NbNiRhAl3 (I4/mmm)

This crystal was modelled from NbNi2Al3 (P4/mmm) by replacing 50% of the Ni by Rh in an ordered pattern.

How was it computed?
Structure relaxed by r2SCAN in our DFT code. Relaxed separately: the hybrid HSE06 (our DFT code), PBEsol (our DFT code) and the machine-learned potential PET-OMat-S.

Computing times, on virtual CPUs of a shared AMD EPYC server
Method | k-points | One run
r2SCAN (our DFT code) | 8×8×8 | 65 s on 1 CPU
PBEsol (our DFT code) | 8×8×8 | 53 s on 1 CPU
r2SCAN-L (VASP) | 8×8×8 | not given
r2SCAN+rVV10 (our DFT code) | 8×8×8 | 80 s on 2 CPUs
HSE06 (our DFT code) | 8×8×8 | 54 s on 12 CPUs
PET-OMat-S | n/a | under 1 s on 1 CPU
One run is the wall time to compute the 12-atom cell from scratch, at fixed geometry with those k-points, plus any analysis of its bands, orbitals and charges, which differs between methods.

The properties listed below are for a state with no moment on Ni. HSE06 tends to make a metal's bands too wide and its moments too large, so a GGA is often nearer to measurement. The density of states is a broadened average over interpolated bands, and can be 20% or more from the value at the Fermi level itself.

Where are the atoms?
The crystal is tetragonal, I4/mmm (No. 139), with a = 4.127 Å, c = 19.614 Å. Its sites are Al 4d (0, 1/2, 1/4), 8g (0, 1/2, 0.1008); Rh 4e (0, 0, 0.1744); Ni 4e (0, 0, 0.3248); Nb 2a (0, 0, 0), 2b (0, 0, 1/2).

What is known of its stability?
At 0 K, r2SCAN finds no imaginary vibration at the zone centre. Its r2SCAN energy of mixing from NbNi2Al3 and NbRh2Al3 in the P4/mmm structure is +33 meV/atom.

What does the calculation predict?
Property | r2SCAN | HSE06 | PBEsol | PET-OMat-S
Formation energy (eV/atom) | −0.709 | −0.786 | −0.658 | −0.661
Volume per atom (Å³) | 13.92 | 13.85 | 13.80 | 14.20
Bulk modulus (GPa) | n/a | n/a | 175 | 159
Density of states within 0.4 eV of E_F (states/eV per atom) | 0.49 | 0.41 | 0.52 | n/a
Shear modulus (GPa) | n/a | n/a | 63 | 66
Debye temperature from elasticity (K) | n/a | n/a | 427 | 436

It has no band gap in r2SCAN, and the states at the Fermi level are mainly Nb d, Ni d and Rh d. It has none in HSE06 either.